Relaxed structures: KMnF3

The amount of Cu in KMnF3 was varied, by putting it in place of one Mn atom in cells of 35 and 20 atoms. In each cell the atoms and the lattice relaxed.

KMnF3 (Pm-3m), spin-polarized, not the ground state, relaxed in PBE (GPAW):
{"group": "Pm-3m", "cell": {"a": 4.265}, "sites": [["F", "3d", 0, 0, 0.5], ["K", "1b", 0.5, 0.5, 0.5], ["Mn", "1a", 0, 0, 0]]}

Cu substituting for Mn in KMnF3 (Pm-3m), 14.3% Cu, spin-polarized, not the ground state, relaxed in PBE (GPAW):
{"group": "R-3", "cell": {"a": 15.842, "c": 7.331}, "sites": [["Cu", "3a", 0, 0, 0], ["F", "9d", 0, 0.5, 0.5], ["F", "18f", 0.023, 0.4037, 0.8311], ["F", "18f", 0.0238, 0.9018, 0.8297], ["F", "18f", 0.0729, 0.2153, 0.4988], ["K", "3b", 0, 0, 0.5], ["K", "18f", 0.0458, 0.8149, 0.1628], ["Mn", "18f", 0.0467, 0.8088, 0.6672]]}

Cu substituting for Mn in KMnF3 (Pm-3m), 25% Cu, spin-polarized, not the ground state, relaxed in PBE (GPAW):
{"group": "Im-3m", "cell": {"a": 8.426}, "sites": [["Cu", "2a", 0, 0, 0], ["F", "12d", 0, 0.25, 0.5], ["F", "12e", 0, 0, 0.2569], ["K", "8c", 0.25, 0.25, 0.25], ["Mn", "6b", 0, 0, 0.5]]}
